Relaxed structures: V2WMoSi8

In V2WMoSi8, one Si atom in 16 (next to 1 Mo, 5 Si, 2 V and 2 W) was replaced by Ga, Sn or Bi. All runs used one cell of 24 atoms, in which the atoms and the lattice relaxed.

Ga substituting for Si (next to 1 Mo, 5 Si, 2 V and 2 W) in V2WMoSi8 (P2/m), 1 in 16, relaxed in r2SCAN:
24
Lattice="0 6.3411 0 6.3308 3.1706 -0.0016 -3.1634 0 -7.8367" pbc="T T T"
V 0.002 3.171 -7.836
Mo 3.17 3.171 -7.805
V 0.002 6.341 -7.829
Si 1.552 4.754 -6.552
Si 1.552 7.928 -6.552
Si -1.547 1.585 -6.542
Si -1.547 4.756 -6.542
Si -0.034 3.171 -5.225
Si 3.208 3.171 -5.215
Si -0.031 6.341 -5.207
Si 3.193 6.341 -5.221
W 1.611 1.607 -3.939
W 1.611 4.735 -3.939
V 4.726 4.786 -3.941
V 4.726 7.896 -3.941
Si -0.035 3.171 -2.636
Si 3.231 3.171 -2.62
Ga -0.046 6.341 -2.602
Si 3.178 6.341 -2.622
Si 1.616 1.592 -1.281
Si 1.616 4.749 -1.281
Si 4.711 4.766 -1.283
Si 4.711 7.916 -1.283
Mo 0 3.171 -0.001

Ga substituting for Si (next to 1 Mo, 5 Si, 2 V and 2 W) in V2WMoSi8 (P2/m), 1 in 16, relaxed in PBEsol:
24
Lattice="0 6.3226 0 6.3109 3.1613 -0.0013 -3.1539 0 -7.8429" pbc="T T T"
V 0.001 3.161 -7.842
Mo 3.159 3.161 -7.812
V 0.001 6.323 -7.835
Si 1.547 4.74 -6.557
Si 1.547 7.905 -6.557
Si -1.543 1.581 -6.548
Si -1.543 4.742 -6.548
Si -0.035 3.161 -5.229
Si 3.2 3.161 -5.22
Si -0.032 6.323 -5.21
Si 3.184 6.323 -5.227
W 1.605 1.602 -3.941
W 1.605 4.721 -3.941
V 4.711 4.772 -3.944
V 4.711 7.873 -3.944
Si -0.036 3.161 -2.636
Si 3.219 3.161 -2.621
Ga -0.046 6.323 -2.604
Si 3.17 6.323 -2.623
Si 1.609 1.587 -1.282
Si 1.609 4.736 -1.282
Si 4.698 4.751 -1.283
Si 4.698 7.894 -1.283
Mo 0 3.161 -0.001

Sn substituting for Si (next to 1 Mo, 5 Si, 2 V and 2 W) in V2WMoSi8 (P2/m), 1 in 16, relaxed in r2SCAN:
24
Lattice="0 6.4042 0 6.3708 3.2021 -0.0041 -3.1803 0 -7.8745" pbc="T T T"
V 0.017 3.202 -7.867
V -0.008 6.404 -7.858
Mo 3.197 3.202 -7.819
Si -1.562 1.61 -6.571
Si -1.562 4.794 -6.571
Si 1.574 4.794 -6.585
Si 1.574 8.015 -6.585
Si -0.029 3.202 -5.26
Si -0.017 6.404 -5.305
Si 3.212 6.404 -5.259
Si 3.243 3.202 -5.245
W 1.64 1.638 -3.978
W 1.64 4.767 -3.978
V 4.744 4.853 -3.983
V 4.744 7.955 -3.983
Si -0.033 3.202 -2.661
Si 3.195 6.404 -2.654
Si 3.241 3.202 -2.644
Sn -0.058 6.404 -2.611
Si 1.675 1.651 -1.251
Si 1.675 4.753 -1.251
Si 4.687 4.863 -1.248
Si 4.687 7.945 -1.248
Mo -0.001 3.202 -0.007

Sn substituting for Si (next to 1 Mo, 5 Si, 2 V and 2 W) in V2WMoSi8 (P2/m), 1 in 16, relaxed in PBEsol:
24
Lattice="0 6.3833 0 6.3493 3.1916 -0.0043 -3.1694 0 -7.8808" pbc="T T T"
V 0.017 3.192 -7.873
V -0.008 6.383 -7.863
Mo 3.187 3.192 -7.828
Si -1.557 1.605 -6.577
Si -1.557 4.778 -6.577
Si 1.57 4.777 -6.59
Si 1.57 7.989 -6.59
Si -0.029 3.192 -5.265
Si 3.235 3.192 -5.253
Si -0.017 6.383 -5.308
Si 3.201 6.383 -5.266
W 1.634 1.633 -3.981
W 1.634 4.75 -3.981
V 4.728 4.838 -3.986
V 4.728 7.929 -3.986
Si -0.034 3.192 -2.659
Si 3.186 6.383 -2.656
Si 3.231 3.192 -2.645
Sn -0.059 6.383 -2.614
Si 1.667 1.644 -1.253
Si 1.667 4.739 -1.253
Si 4.673 4.846 -1.247
Si 4.673 7.92 -1.247
Mo -0.001 3.192 -0.007

Bi substituting for Si (next to 1 Mo, 5 Si, 2 V and 2 W) in V2WMoSi8 (P2/m), 1 in 16, relaxed in r2SCAN:
24
Lattice="0 6.4369 0 6.4016 3.2185 -0.0069 -3.1923 0 -7.8893" pbc="T T T"
V 0.034 3.218 -7.877
V -0.018 6.437 -7.871
Mo 3.219 3.218 -7.817
Si -1.571 1.622 -6.58
Si -1.571 4.815 -6.58
Si 1.592 4.813 -6.598
Si 1.592 8.061 -6.598
Si -0.004 6.437 -5.369
Si -0.026 3.218 -5.273
Si 3.27 3.218 -5.258
Si 3.231 6.437 -5.275
W 1.654 1.649 -3.994
W 1.654 4.788 -3.994
V 4.766 4.88 -3.999
V 4.766 7.993 -3.999
Si -0.035 3.218 -2.679
Si 3.237 3.218 -2.66
Si 3.217 6.437 -2.679
Bi -0.066 6.437 -2.615
Si 1.718 1.691 -1.232
Si 1.718 4.746 -1.232
Si 4.672 4.925 -1.23
Si 4.672 7.949 -1.23
Mo 0 3.218 -0.012

Bi substituting for Si (next to 1 Mo, 5 Si, 2 V and 2 W) in V2WMoSi8 (P2/m), 1 in 16, relaxed in PBEsol:
24
Lattice="0 6.4132 0 6.3814 3.2066 -0.007 -3.1821 0 -7.8939" pbc="T T T"
V 0.033 3.207 -7.882
V -0.018 6.413 -7.874
Mo 3.209 3.207 -7.825
Si -1.566 1.617 -6.584
Si -1.566 4.796 -6.584
Si 1.588 4.794 -6.601
Si 1.588 8.032 -6.601
Si -0.004 6.413 -5.369
Si -0.027 3.207 -5.277
Si 3.262 3.207 -5.265
Si 3.221 6.413 -5.28
W 1.649 1.644 -3.997
W 1.649 4.769 -3.997
V 4.751 4.863 -4.002
V 4.751 7.963 -4.002
Si -0.035 3.207 -2.675
Si 3.23 3.207 -2.66
Si 3.207 6.413 -2.68
Bi -0.066 6.413 -2.618
Si 1.708 1.682 -1.233
Si 1.708 4.731 -1.233
Si 4.66 4.904 -1.229
Si 4.66 7.923 -1.229
Mo 0 3.207 -0.012
